Computed properties of Sr3CaZr4N8 (C2/m)

Sr3CaZr4N8 was derived from CaZrN2 (R-3m) by rearranging the Ca and Zr atoms into a pattern of space group C2/m, then replacing 75% of the Ca by Sr in an ordered pattern.

How was it computed?
We optimised the atoms and lattice with plane-wave r2SCAN in our DFT code, keeping the symmetry. For comparison we relaxed it with the hybrid HSE03+SOC (our DFT code) and PBEsol (our DFT code).

Computing times, on virtual CPUs of a shared AMD EPYC server
Method | k-points | One run
r2SCAN (our DFT code) | 6×6×6 | 2.5 min on 1 CPU
PBEsol (our DFT code) | 6×6×6 | 1.8 min on 1 CPU
r2SCAN-L (VASP) | 6×6×6 | not given
r2SCAN (our DFT code, second run) | 6×6×6 | 70 s on 1 CPU
HSE06 (our DFT code) | 6×6×6 | 77 s on 8 CPUs
HSE03+SOC (our DFT code) | 6×6×6 | 6.1 min on 16 CPUs
One run is the wall time to compute the 16-atom cell from scratch, at fixed geometry with those k-points, plus any analysis of its bands, orbitals and charges, which differs between methods.

A machine-learned potential finds that this structure, once disturbed, distorts and gains at least 103 meV per atom. HSE03+SOC tends to make a metal's bands too wide and its moments too large, so a GGA is often nearer to measurement. HSE03 is the screened hybrid HSE with about the range that was first printed for it, which is shorter than HSE06's. The density of states is a broadened average over interpolated bands, and can be 20% or more from the value at the Fermi level itself.

Where are the atoms?
The crystal is monoclinic (C2/m). Its primitive cell in POSCAR format:
Sr3CaZr4N8
1.0
3.4626 -5.9114 0.0293
3.4063 5.8791 0.0147
0.0174 3.9233 5.6384
N Sr Zr Ca
8 3 4 1
Direct
0.2966 0.2513 0.7966
0.2675 0.7542 0.7675
0.7335 0.2335 0.7665
0.7384 0.7384 0.7616
0.7325 0.2458 0.2325
0.7034 0.7487 0.2034
0.2616 0.2616 0.2384
0.2665 0.7665 0.2335
0 0 0
0 0.5 0.5
0.5 0.5 0.5
0 0.5 0
0.5 0 0
0.5 0.5 0
0.5 0 0.5
0 0 0.5

What is known of its stability?
At 0 K, PBEsol finds a vibration that is very soft or unstable.

What does the calculation predict?
Property | Method and value
Formation energy (eV/atom) | r2SCAN gives −1.345, PBEsol gives −1.268
Volume per atom (Å³) | r2SCAN gives 14.28, HSE03+SOC gives 14.15, PBEsol gives 13.92
Density of states within 0.4 eV of E_F (states/eV per atom) | r2SCAN gives 0.16, HSE03+SOC gives 0.09, PBEsol gives 0.21

It has no band gap in r2SCAN, and the states at the Fermi level are mainly N p and Zr d. It has none in HSE03+SOC either.